Relaxed structures: Ga7AlSe7S

One point defect at a time was put into Ga7AlSe7S: Al-on-Ga antisite (site 4 of 7); Ga-on-Se antisite (site 6 of 7). The perfect cell has 48 atoms. Its lattice was held, and the atoms relaxed.

Ga7AlSe7S (P3m1), relaxed in r2SCAN+D3(BJ):
{"group": "P3m1", "cell": {"a": 3.731, "c": 32.109}, "sites": [["Al", "1a", 0, 0, 0.2136], ["Ga", "1a", 0, 0, 0.2912], ["Ga", "1b", "1/3", "2/3", 0.7106], ["Ga", "1b", "1/3", "2/3", 0.7862], ["Ga", "1c", "2/3", "1/3", 0.0375], ["Ga", "1c", "2/3", "1/3", 0.4588], ["Ga", "1c", "2/3", "1/3", 0.5344], ["Ga", "1c", "2/3", "1/3", 0.9619], ["S", "1c", "2/3", "1/3", 0.3226], ["Se", "1a", 0, 0, 0.0739], ["Se", "1a", 0, 0, 0.9257], ["Se", "1b", "1/3", "2/3", 0.4226], ["Se", "1b", "1/3", "2/3", 0.5708], ["Se", "1c", "2/3", "1/3", 0.1782], ["Se", "1c", "2/3", "1/3", 0.6744], ["Se", "1c", "2/3", "1/3", 0.8226]]}

Ga7AlSe7S (P3m1), relaxed in rVV10:
{"group": "P3m1", "cell": {"a": 3.817, "c": 32.02}, "sites": [["Al", "1a", 0, 0, 0.7867], ["Ga", "1a", 0, 0, 0.708], ["Ga", "1b", "1/3", "2/3", 0.2128], ["Ga", "1b", "1/3", "2/3", 0.2901], ["Ga", "1c", "2/3", "1/3", 0.039], ["Ga", "1c", "2/3", "1/3", 0.4651], ["Ga", "1c", "2/3", "1/3", 0.5425], ["Ga", "1c", "2/3", "1/3", 0.9617], ["S", "1c", "2/3", "1/3", 0.676], ["Se", "1a", 0, 0, 0.0761], ["Se", "1a", 0, 0, 0.9243], ["Se", "1b", "1/3", "2/3", 0.4278], ["Se", "1b", "1/3", "2/3", 0.5795], ["Se", "1c", "2/3", "1/3", 0.1755], ["Se", "1c", "2/3", "1/3", 0.3273], ["Se", "1c", "2/3", "1/3", 0.8225]]}

Ga7AlSe7S (P3m1), relaxed in r2SCAN+D3(BJ)-ATM:
{"group": "P3m1", "cell": {"a": 3.735, "c": 32.291}, "sites": [["Al", "1a", 0, 0, 0.2138], ["Ga", "1a", 0, 0, 0.2909], ["Ga", "1b", "1/3", "2/3", 0.7107], ["Ga", "1b", "1/3", "2/3", 0.786], ["Ga", "1c", "2/3", "1/3", 0.0374], ["Ga", "1c", "2/3", "1/3", 0.459], ["Ga", "1c", "2/3", "1/3", 0.5343], ["Ga", "1c", "2/3", "1/3", 0.9621], ["S", "1c", "2/3", "1/3", 0.3222], ["Se", "1a", 0, 0, 0.0735], ["Se", "1a", 0, 0, 0.9261], ["Se", "1b", "1/3", "2/3", 0.423], ["Se", "1b", "1/3", "2/3", 0.5704], ["Se", "1c", "2/3", "1/3", 0.1786], ["Se", "1c", "2/3", "1/3", 0.6747], ["Se", "1c", "2/3", "1/3", 0.8222]]}

A neutral Al-on-Ga antisite (site 4 of 7) in Ga7AlSe7S (P3m1), 48-atom cell, relaxed in r2SCAN+D3(BJ):
{"group": "P31m", "cell": {"a": 6.462, "c": 32.109}, "sites": [["Al", "1a", 0, 0, 0.0416], ["Al", "3c", 0, 0.6666, 0.7862], ["Ga", "1a", 0, 0, 0.4655], ["Ga", "1a", 0, 0, 0.5411], ["Ga", "1a", 0, 0, 0.9643], ["Ga", "2b", "1/3", "2/3", 0.037], ["Ga", "2b", "1/3", "2/3", 0.4655], ["Ga", "2b", "1/3", "2/3", 0.5411], ["Ga", "2b", "1/3", "2/3", 0.9613], ["Ga", "3c", 0, 0.3333, 0.2897], ["Ga", "3c", 0, 0.3334, 0.214], ["Ga", "3c", 0, 0.6666, 0.7087], ["S", "1a", 0, 0, 0.6772], ["S", "2b", "1/3", "2/3", 0.6772], ["Se", "1a", 0, 0, 0.1776], ["Se", "1a", 0, 0, 0.3259], ["Se", "1a", 0, 0, 0.8216], ["Se", "2b", "1/3", "2/3", 0.1776], ["Se", "2b", "1/3", "2/3", 0.3258], ["Se", "2b", "1/3", "2/3", 0.8216], ["Se", "3c", 0, 0.3333, 0.5773], ["Se", "3c", 0, 0.3333, 0.4291], ["Se", "3c", 0, 0.6638, 0.0744], ["Se", "3c", 0, 0.669, 0.9258]]}

A neutral Al-on-Ga antisite (site 4 of 7) in Ga7AlSe7S (P3m1), 48-atom cell, relaxed in rVV10:
{"group": "P31m", "cell": {"a": 6.61, "c": 32.02}, "sites": [["Al", "1a", 0, 0, 0.0428], ["Al", "3c", 0, 0.6666, 0.7866], ["Ga", "1a", 0, 0, 0.4651], ["Ga", "1a", 0, 0, 0.5424], ["Ga", "1a", 0, 0, 0.9643], ["Ga", "2b", "1/3", "2/3", 0.0376], ["Ga", "2b", "1/3", "2/3", 0.4651], ["Ga", "2b", "1/3", "2/3", 0.5424], ["Ga", "2b", "1/3", "2/3", 0.9602], ["Ga", "3c", 0, 0.3333, 0.2903], ["Ga", "3c", 0, 0.3336, 0.213], ["Ga", "3c", 0, 0.6666, 0.708], ["S", "1a", 0, 0, 0.6759], ["S", "2b", "1/3", "2/3", 0.6759], ["Se", "1a", 0, 0, 0.1757], ["Se", "1a", 0, 0, 0.3274], ["Se", "1a", 0, 0, 0.8224], ["Se", "2b", "1/3", "2/3", 0.1756], ["Se", "2b", "1/3", "2/3", 0.3274], ["Se", "2b", "1/3", "2/3", 0.8224], ["Se", "3c", 0, 0.3333, 0.5795], ["Se", "3c", 0, "1/3", 0.4277], ["Se", "3c", 0, 0.6652, 0.076], ["Se", "3c", 0, 0.6699, 0.9242]]}

A neutral Al-on-Ga antisite (site 4 of 7) in Ga7AlSe7S (P3m1), 48-atom cell, relaxed in r2SCAN+D3(BJ)-ATM:
{"group": "P31m", "cell": {"a": 6.469, "c": 32.291}, "sites": [["Al", "1a", 0, 0, 0.0413], ["Al", "3c", 0, 0.6666, 0.7861], ["Ga", "1a", 0, 0, 0.4657], ["Ga", "1a", 0, 0, 0.541], ["Ga", "1a", 0, 0, 0.9644], ["Ga", "2b", "1/3", "2/3", 0.0368], ["Ga", "2b", "1/3", "2/3", 0.4657], ["Ga", "2b", "1/3", "2/3", 0.541], ["Ga", "2b", "1/3", "2/3", 0.9615], ["Ga", "3c", 0, 0.3333, 0.2895], ["Ga", "3c", 0, 0.3334, 0.2142], ["Ga", "3c", 0, 0.6666, 0.7089], ["S", "1a", 0, 0, 0.6776], ["S", "2b", "1/3", "2/3", 0.6776], ["Se", "1a", 0, 0, 0.178], ["Se", "1a", 0, 0, 0.3254], ["Se", "1a", 0, 0, 0.8212], ["Se", "2b", "1/3", "2/3", 0.178], ["Se", "2b", "1/3", "2/3", 0.3254], ["Se", "2b", "1/3", "2/3", 0.8212], ["Se", "3c", 0, 0.3333, 0.5769], ["Se", "3c", 0, 0.3333, 0.4295], ["Se", "3c", 0, 0.6638, 0.074], ["Se", "3c", 0, 0.6689, 0.9262]]}

A neutral Ga-on-Se antisite (site 6 of 7) in Ga7AlSe7S (P3m1), 48-atom cell, spin-polarized, relaxed in r2SCAN+D3(BJ):
{"group": "P31m", "cell": {"a": 6.462, "c": 32.109}, "sites": [["Al", "3c", 0, 0.6173, 0.7873], ["Ga", "1a", 0, 0, 0.0402], ["Ga", "1a", 0, 0, 0.4647], ["Ga", "1a", 0, 0, 0.5401], ["Ga", "1a", 0, 0, 0.7754], ["Ga", "1a", 0, 0, 0.9648], ["Ga", "2b", "1/3", "2/3", 0.0396], ["Ga", "2b", "1/3", "2/3", 0.4653], ["Ga", "2b", "1/3", "2/3", 0.5409], ["Ga", "2b", "1/3", "2/3", 0.964], ["Ga", "3c", 0, 0.3333, 0.2143], ["Ga", "3c", 0, 0.3333, 0.29], ["Ga", "3c", 0, 0.6168, 0.7092], ["S", "1a", 0, 0, 0.6974], ["S", "2b", "1/3", "2/3", 0.6707], ["Se", "1a", 0, 0, 0.178], ["Se", "1a", 0, 0, 0.3262], ["Se", "2b", "1/3", "2/3", 0.1781], ["Se", "2b", "1/3", "2/3", 0.3261], ["Se", "2b", "1/3", "2/3", 0.8288], ["Se", "3c", 0, 0.3315, 0.5769], ["Se", "3c", 0, 0.3341, 0.4287], ["Se", "3c", 0, 0.6659, 0.076], ["Se", "3c", 0, 0.6684, 0.9279]]}

A neutral Ga-on-Se antisite (site 6 of 7) in Ga7AlSe7S (P3m1), 48-atom cell, spin-polarized, relaxed in rVV10:
{"group": "P31m", "cell": {"a": 6.61, "c": 32.02}, "sites": [["Al", "3c", 0, 0.6222, 0.7882], ["Ga", "1a", 0, 0, 0.0411], ["Ga", "1a", 0, 0, 0.464], ["Ga", "1a", 0, 0, 0.541], ["Ga", "1a", 0, 0, 0.7775], ["Ga", "1a", 0, 0, 0.964], ["Ga", "2b", "1/3", "2/3", 0.0403], ["Ga", "2b", "1/3", "2/3", 0.4647], ["Ga", "2b", "1/3", "2/3", 0.5421], ["Ga", "2b", "1/3", "2/3", 0.9629], ["Ga", "3c", 0, 0.3332, 0.2134], ["Ga", "3c", 0, 0.3332, 0.2906], ["Ga", "3c", 0, 0.6158, 0.7084], ["S", "1a", 0, 0, 0.6978], ["S", "2b", "1/3", "2/3", 0.6692], ["Se", "1a", 0, 0, 0.1761], ["Se", "1a", 0, 0, 0.3278], ["Se", "2b", "1/3", "2/3", 0.1762], ["Se", "2b", "1/3", "2/3", 0.3277], ["Se", "2b", "1/3", "2/3", 0.8294], ["Se", "3c", 0, 0.331, 0.5789], ["Se", "3c", 0, 0.3343, 0.4272], ["Se", "3c", 0, 0.6656, 0.0777], ["Se", "3c", 0, 0.669, 0.926]]}

A neutral Ga-on-Se antisite (site 6 of 7) in Ga7AlSe7S (P3m1), 48-atom cell, spin-polarized, relaxed in r2SCAN+D3(BJ)-ATM:
{"group": "P31m", "cell": {"a": 6.469, "c": 32.291}, "sites": [["Al", "3c", 0, 0.6175, 0.7871], ["Ga", "1a", 0, 0, 0.04], ["Ga", "1a", 0, 0, 0.4648], ["Ga", "1a", 0, 0, 0.5399], ["Ga", "1a", 0, 0, 0.7752], ["Ga", "1a", 0, 0, 0.9649], ["Ga", "2b", "1/3", "2/3", 0.0395], ["Ga", "2b", "1/3", "2/3", 0.4654], ["Ga", "2b", "1/3", "2/3", 0.5407], ["Ga", "2b", "1/3", "2/3", 0.9642], ["Ga", "3c", 0, 0.3333, 0.2146], ["Ga", "3c", 0, 0.3333, 0.2898], ["Ga", "3c", 0, 0.6166, 0.7093], ["S", "1a", 0, 0, 0.6977], ["S", "2b", "1/3", "2/3", 0.6711], ["Se", "1a", 0, 0, 0.1785], ["Se", "1a", 0, 0, 0.3258], ["Se", "2b", "1/3", "2/3", 0.1785], ["Se", "2b", "1/3", "2/3", 0.3258], ["Se", "2b", "1/3", "2/3", 0.8284], ["Se", "3c", 0, 0.3317, 0.5764], ["Se", "3c", 0, 0.3341, 0.4291], ["Se", "3c", 0, 0.666, 0.0757], ["Se", "3c", 0, 0.6683, 0.9283]]}
